Relaxed structures: CsHg2

In CsHg2, every Hg atom was replaced by Zn, Cd or In. Each began in the structure of CsHg2, and the atoms and the lattice relaxed within its symmetry.

CsHg2 (Imma), relaxed in r2SCAN (our DFT code):
{"group": "Imma", "cell": {"a": 5.636, "b": 8.74, "c": 9.334}, "sites": [["Cs", "4e", 0, 0.25, 0.9431], ["Hg", "8h", 0, 0.0712, 0.3319]]}

CsHg2 (Imma), relaxed in PBEsol (our DFT code):
{"group": "Imma", "cell": {"a": 5.54, "b": 8.61, "c": 8.889}, "sites": [["Cs", "4e", 0, 0.25, 0.9403], ["Hg", "8h", 0, 0.0725, 0.3343]]}

CsHg2 (Imma), relaxed in HSE06 (our DFT code) (doubtful: it relaxed to a cell whose proportions differ from the given one's by over 8%):
{"group": "Imma", "cell": {"a": 5.538, "b": 9.043, "c": 9.931}, "sites": [["Cs", "4e", 0, 0.25, 0.9447], ["Hg", "8h", 0, 0.0715, 0.3285]]}

CsHg2 (Imma), relaxed in LDA (CP2K):
{"group": "Imma", "cell": {"a": 5.386, "b": 8.523, "c": 8.635}, "sites": [["Cs", "4e", 0, 0.25, 0.9362], ["Hg", "8h", 0, 0.0734, 0.3361]]}

CsZn2 (Imma), unstable to distortion according to a learned potential, relaxed in PBEsol (our DFT code):
{"group": "Imma", "cell": {"a": 4.705, "b": 8.499, "c": 10.783}, "sites": [["Cs", "4e", 0, 0.25, 0.0606], ["Zn", "8h", 0, 0.1017, 0.727]]}

CsZn2 (Imma), unstable to distortion according to a learned potential, relaxed in LDA (CP2K):
{"group": "Imma", "cell": {"a": 4.647, "b": 8.31, "c": 10.396}, "sites": [["Cs", "4e", 0, 0.25, 0.0615], ["Zn", "8h", 0, 0.0996, 0.7235]]}

CsCd2 (Imma), relaxed in PBEsol (our DFT code) (doubtful: two programs disagree under PBEsol):
{"group": "Imma", "cell": {"a": 5.41, "b": 8.986, "c": 8.566}, "sites": [["Cd", "8h", 0, 0.0821, 0.3353], ["Cs", "4e", 0, 0.25, 0.9267]]}

CsCd2 (Imma), relaxed in LDA (CP2K):
{"group": "Imma", "cell": {"a": 5.343, "b": 8.866, "c": 8.353}, "sites": [["Cd", "8h", 0, 0.0812, 0.3373], ["Cs", "4e", 0, 0.25, 0.9246]]}

CsIn2 (Imma), relaxed in PBEsol (our DFT code):
{"group": "Imma", "cell": {"a": 5.336, "b": 9.324, "c": 8.355}, "sites": [["Cs", "4e", 0, 0.25, 0.9064], ["In", "8h", 0, 0.0868, 0.3425]]}

CsIn2 (Imma), relaxed in HSE06 (our DFT code):
{"group": "Imma", "cell": {"a": 5.388, "b": 9.497, "c": 8.72}, "sites": [["Cs", "4e", 0, 0.25, 0.9065], ["In", "8h", 0, 0.0886, 0.3416]]}

CsIn2 (Imma), relaxed in LDA (CP2K):
{"group": "Imma", "cell": {"a": 5.281, "b": 9.217, "c": 8.225}, "sites": [["Cs", "4e", 0, 0.25, 0.9064], ["In", "8h", 0, 0.0867, 0.3425]]}

CsZn2 (Imma), held on the lattice of CsHg2, relaxed in r2SCAN (our DFT code):
{"group": "Imma", "cell": {"a": 5.639, "b": 8.732, "c": 9.338}, "sites": [["Cs", "4e", 0, 0.25, 0.9357], ["Zn", "8h", 0, 0.1013, 0.3059]]}

CsZn2 (Imma), held on the lattice of CsHg2, relaxed in PBEsol (our DFT code):
{"group": "Imma", "cell": {"a": 5.54, "b": 8.611, "c": 8.888}, "sites": [["Cs", "4e", 0, 0.25, 0.9347], ["Zn", "8h", 0, 0.0989, 0.3136]]}

CsZn2 (Imma), held on the lattice of CsHg2, relaxed in LDA (CP2K):
{"group": "Imma", "cell": {"a": 5.388, "b": 8.525, "c": 8.628}, "sites": [["Cs", "4e", 0, 0.25, 0.9322], ["Zn", "8h", 0, 0.0993, 0.3126]]}
